Monoclinic AuCo2NiSn4 from first principles

This crystal was modelled from AuCu3Sn4 (P2/m; itself made from SnCu by substitution) by replacing Cu by Ni, then replacing 66.7% of the Ni by Co in an ordered pattern.

Structure relaxed by PBEsol in the program GPAW. Also run on that structure: r2SCAN (VASP). Relaxed separately: the machine-learned potential PET-OMat-S.

Computing times, on virtual CPUs of a shared server
Method | k-points | One run
PBEsol (GPAW) | 7×9×5 | 2.6 min on 8 CPUs
r2SCAN (VASP) | 7×9×5 | not given
PET-OMat-S | n/a | under 1 s on 1 CPU
One run is the wall time to compute the 8-atom cell from scratch, at fixed geometry with those k-points, plus any analysis of its bands, orbitals and charges, which differs between methods.

The density of states is a broadened average over interpolated bands, and can be 20% or more from the value at the Fermi level itself. The properties listed below are for a state with no moment on Co or Ni.

Monoclinic, P2/m (No. 10), with a = 5.182 Å, b = 3.889 Å, c = 7.076 Å, β = 91.0°
Ni 1a (0, 0, 0)
Co 1d (1/2, 0, 0), 1f (0, 1/2, 1/2)
Sn 2m (0.219, 0, 0.688), 2n (0.250, 1/2, 0.156)
Au 1h (1/2, 1/2, 1/2)

Method | Formation energy (eV/atom) | Volume per atom (Å³) | Bulk modulus (GPa) | Density of states within 0.4 eV of E_F (states/eV per atom)
PBEsol | −0.175 | 17.82 | n/a | 0.55
PET-OMat-S | −0.117 | 18.67 | 104 | n/a
r2SCAN | n/a | n/a | n/a | 0.49

It has no band gap in PBEsol.

At 0 K, PET-OMat-S finds no imaginary vibration in a supercell of 32 atoms.